Relaxed structures: CdMnTe2

In CdMnTe2, every Te atom was replaced by S or Se. Each began in the structure of CdMnTe2, and the atoms and the lattice relaxed within its symmetry.

CdMnTe2 (R3m), spin-polarized, not the ground state, relaxed in r2SCAN (VASP):
{"group": "R3m", "cell": {"a": 4.578, "c": 22.282}, "sites": [["Cd", "3a", 0, 0, 0.9993], ["Mn", "3a", 0, 0, 0.501], ["Te", "3a", 0, 0, 0.378], ["Te", "3a", 0, 0, 0.8718]]}

CdMnTe2 (R3m), spin-polarized, not the ground state, relaxed in rSCAN (VASP):
{"group": "R3m", "cell": {"a": 4.583, "c": 22.247}, "sites": [["Cd", "3a", 0, 0, 0.9992], ["Mn", "3a", 0, 0, 0.5014], ["Te", "3a", 0, 0, 0.378], ["Te", "3a", 0, 0, 0.8715]]}

CdMnTe2 (R3m), spin-polarized, not the ground state, relaxed in LDA (CP2K):
{"group": "R3m", "cell": {"a": 4.49, "c": 21.687}, "sites": [["Cd", "3a", 0, 0, 0.0011], ["Mn", "3a", 0, 0, 0.4981], ["Te", "3a", 0, 0, 0.1299], ["Te", "3a", 0, 0, 0.621]]}

CdMnS2 (R3m), spin-polarized, not the ground state, relaxed in r2SCAN (VASP):
{"group": "R3m", "cell": {"a": 4.074, "c": 19.869}, "sites": [["Cd", "3a", 0, 0, 0.9989], ["Mn", "3a", 0, 0, 0.5008], ["S", "3a", 0, 0, 0.3794], ["S", "3a", 0, 0, 0.8708]]}

CdMnSe2 (R3m), spin-polarized, not the ground state, relaxed in r2SCAN (VASP):
{"group": "R3m", "cell": {"a": 4.267, "c": 20.757}, "sites": [["Cd", "3a", 0, 0, 0.001], ["Mn", "3a", 0, 0, 0.4988], ["Se", "3a", 0, 0, 0.129], ["Se", "3a", 0, 0, 0.6211]]}

CdMnSe2 (R3m), spin-polarized, not the ground state, relaxed in PBEsol (VASP):
{"group": "R3m", "cell": {"a": 4.223, "c": 20.451}, "sites": [["Cd", "3a", 0, 0, 0.9988], ["Mn", "3a", 0, 0, 0.5016], ["Se", "3a", 0, 0, 0.3798], ["Se", "3a", 0, 0, 0.8699]]}

CdMnSe2 (R3m), spin-polarized, not the ground state, relaxed in rSCAN (VASP):
{"group": "R3m", "cell": {"a": 4.262, "c": 20.797}, "sites": [["Cd", "3a", 0, 0, 0.0009], ["Mn", "3a", 0, 0, 0.4994], ["Se", "3a", 0, 0, 0.1287], ["Se", "3a", 0, 0, 0.621]]}

CdMnSe2 (R3m), spin-polarized, not the ground state, relaxed in LDA (CP2K):
{"group": "R3m", "cell": {"a": 4.186, "c": 20.204}, "sites": [["Cd", "3a", 0, 0, 0.9987], ["Mn", "3a", 0, 0, 0.502], ["Se", "3a", 0, 0, 0.3799], ["Se", "3a", 0, 0, 0.8694]]}
